Crystal record: Lu2CuGa8 (P4/mmm)

This crystal was built from Lu2CoGa8 (P4/mmm) by replacing Co by Cu.

The geometry is from PBE (our DFT code, 420 eV cutoff) under symmetry constraints. Values from the machine-learned potential PET-OMat-S and r2SCAN (our DFT code) follow a separate relaxation.

Computing times, on virtual CPUs of a shared Intel Xeon (Granite Rapids) server
Method | k-points | Work | Runs | Total CPU time
PBE (our DFT code) | 8×8×3 | 4 cells of 11 atoms, relaxed, some with phonons and elastic constants | 53 | 94 min
r2SCAN (our DFT code) | 8×8×3 | 4 cells of 11 atoms, relaxed, some with phonons and elastic constants | 43 | 2 h
PET-OMat-S | n/a | 4 cells of 11 atoms, relaxed, some with phonons and elastic constants | 50 | under 20 s
This crystal was computed as one of a series. A total includes any relaxation, mostly from another method's geometry, and further runs for band edges, spin states, other properties or references, whose cells and meshes can differ.

The density of states is a broadened average over interpolated bands, and can be 20% or more from the value at the Fermi level itself.

{"space_group": "P4/mmm (No. 123)", "abc_angstrom": [4.312, 4.312, 10.814], "angles": [90, 90, 90], "sites": [["Cu", "1a", 0, 0, 0], ["Ga", "4i", 0, 0.5, 0.1246], ["Ga", "2e", 0, 0.5, 0.5], ["Ga", "2h", 0.5, 0.5, 0.3035], ["Lu", "2g", 0, 0, 0.3112]]}

Property | PBE | PET-OMat-S | r2SCAN
Formation energy (eV/atom) | −0.357 | −0.372 | −0.382
Volume per atom (Å³) | 18.28 | 18.32 | 17.56
Bulk modulus (GPa) | 70 | 71 | 80
Density of states within 0.4 eV of E_F (states/eV per atom) | 0.37 | n/a | 0.34
Shear modulus (GPa) | 34 | 33 | 39
Debye temperature from elasticity (K) | 259 | 256 | 276
Highest phonon at Γ (cm⁻¹) | 211 | 209 | 224

It has no band gap in PBE. Local-orbital BLYP in the program SIESTA disagrees on the volume per atom, giving 19.81 Å³.

At 0 K, PBE finds no imaginary vibration at the zone centre.